Relaxed structures: CdMgZn2S4

One point defect at a time was put into CdMgZn2S4: Mg-on-S antisite (next to 1 Mg and 3 Zn); Zn vacancy (site 1 of 2); Mg vacancy. The perfect cell has 32 atoms. Its lattice was held, and the atoms relaxed.

A neutral Mg-on-S antisite (next to 1 Mg and 3 Zn) in CdMgZn2S4 (P3m1), 32-atom cell, relaxed in PBEsol (VASP):
{"group": "P3m1", "cell": {"a": 7.829, "c": 12.891}, "sites": [["Cd", "1a", 0, 0, 0.5212], ["Cd", "3d", 0.0037, 0.5018, 0.4988], ["Mg", "1a", 0, 0, 0.0486], ["Mg", "1a", 0, 0, 0.3008], ["Mg", "3d", 0.5026, 0.0053, 0.9901], ["S", "1a", 0, 0, 0.7076], ["S", "1b", "1/3", "2/3", 0.9314], ["S", "1c", "2/3", "1/3", 0.4221], ["S", "3d", 0.1616, 0.3233, 0.4138], ["S", "3d", 0.315, 0.1575, 0.9394], ["S", "3d", 0.5009, 0.0019, 0.6967], ["S", "3d", 0.5033, 0.0066, 0.1806], ["Zn", "1b", "1/3", "2/3", 0.752], ["Zn", "1c", "2/3", "1/3", 0.2427], ["Zn", "3d", 0.1705, 0.341, 0.2118], ["Zn", "3d", 0.3353, 0.1677, 0.7601]]}

A neutral Zn vacancy (site 1 of 2) in CdMgZn2S4 (P3m1), 32-atom cell, spin-polarized, relaxed in PBEsol (VASP):
{"group": "P3m1", "cell": {"a": 7.829, "c": 12.891}, "sites": [["Cd", "1c", "2/3", "1/3", 0.5053], ["Cd", "3d", 0.1676, 0.3352, 0.5085], ["Mg", "1c", "2/3", "1/3", 0.0002], ["Mg", "3d", 0.1625, 0.325, 0.9944], ["S", "1a", 0, 0, 0.9228], ["S", "1b", "1/3", "2/3", 0.4224], ["S", "1c", "2/3", "1/3", 0.1914], ["S", "1c", "2/3", "1/3", 0.7], ["S", "3d", 0.1659, 0.3318, 0.1877], ["S", "3d", 0.1733, 0.3466, 0.7], ["S", "3d", 0.3315, 0.1657, 0.4259], ["S", "3d", 0.5002, 0.0005, 0.9362], ["Zn", "1b", "1/3", "2/3", 0.2413], ["Zn", "3d", 0.0019, 0.5009, 0.7563], ["Zn", "3d", 0.3323, 0.1661, 0.2451]]}

A neutral Mg vacancy in CdMgZn2S4 (P3m1), 32-atom cell, spin-polarized, relaxed in PBEsol (VASP):
{"group": "P3m1", "cell": {"a": 7.829, "c": 12.891}, "sites": [["Cd", "1a", 0, 0, 0.5048], ["Cd", "3d", 0.0003, 0.5001, 0.5045], ["Mg", "3d", 0.5009, 0.0018, 0.9973], ["S", "1a", 0, 0, 0.1862], ["S", "1a", 0, 0, 0.6984], ["S", "1b", "1/3", "2/3", 0.9342], ["S", "1c", "2/3", "1/3", 0.4243], ["S", "3d", 0.0007, 0.5003, 0.1896], ["S", "3d", 0.1665, 0.3329, 0.4237], ["S", "3d", 0.3224, 0.1612, 0.9362], ["S", "3d", 0.5003, 0.0007, 0.699], ["Zn", "1b", "1/3", "2/3", 0.7556], ["Zn", "1c", "2/3", "1/3", 0.2425], ["Zn", "3d", 0.1631, 0.3261, 0.2412], ["Zn", "3d", 0.3318, 0.1659, 0.7599]]}
